Relaxed structures: GaSe

In a sheet of GaSe, a fraction x of the Ga atoms was replaced by Al. Every composition used one cell of 12 atoms with 6 of these sites, and the atoms and the in-plane lattice relaxed.

A sheet of AlGa5Se6, relaxed in PBE (GPAW):
12
Lattice="0 6.6031 0 -5.7185 -3.3016 0 0 0 17.8589" pbc="T T F"
Se -3.828 -2.21 6.502
Se -1.891 1.092 6.502
Se 0 4.42 6.502
Ga -3.812 0 7.65
Ga -1.906 3.302 7.65
Ga 0 0 7.761
Ga -3.812 0 10.129
Ga -1.906 3.302 10.129
Al 0 0 10.28
Se -3.807 -2.198 11.35
Se -1.912 1.104 11.35
Se 0 4.395 11.35

A sheet of AlGaSe2, relaxed in PBE (GPAW):
12
Lattice="0 6.5824 0 -5.7005 -3.2912 0 0 0 17.9064" pbc="T T F"
Se -3.779 -2.182 6.516
Se -1.921 1.109 6.516
Se 0 4.364 6.516
Al 0 0 7.522
Ga -3.8 0 7.779
Ga -1.9 3.291 7.779
Ga 0 0 10.055
Al -3.8 0 10.304
Al -1.9 3.291 10.304
Se -3.817 -2.204 11.383
Se -1.883 1.087 11.383
Se 0 4.408 11.383

A sheet of AlSe, relaxed in PBE (GPAW):
12
Lattice="0 6.5371 0 -5.6613 -3.2685 0 0 0 17.9777" pbc="T T F"
Se -3.774 -2.179 6.526
Se -1.887 1.09 6.526
Se 0 4.358 6.526
Al -3.774 0 7.695
Al 0 0 7.695
Al -1.887 3.269 7.695
Al -3.774 0 10.283
Al 0 0 10.283
Al -1.887 3.269 10.283
Se -3.774 -2.179 11.452
Se -1.887 1.09 11.452
Se 0 4.358 11.452
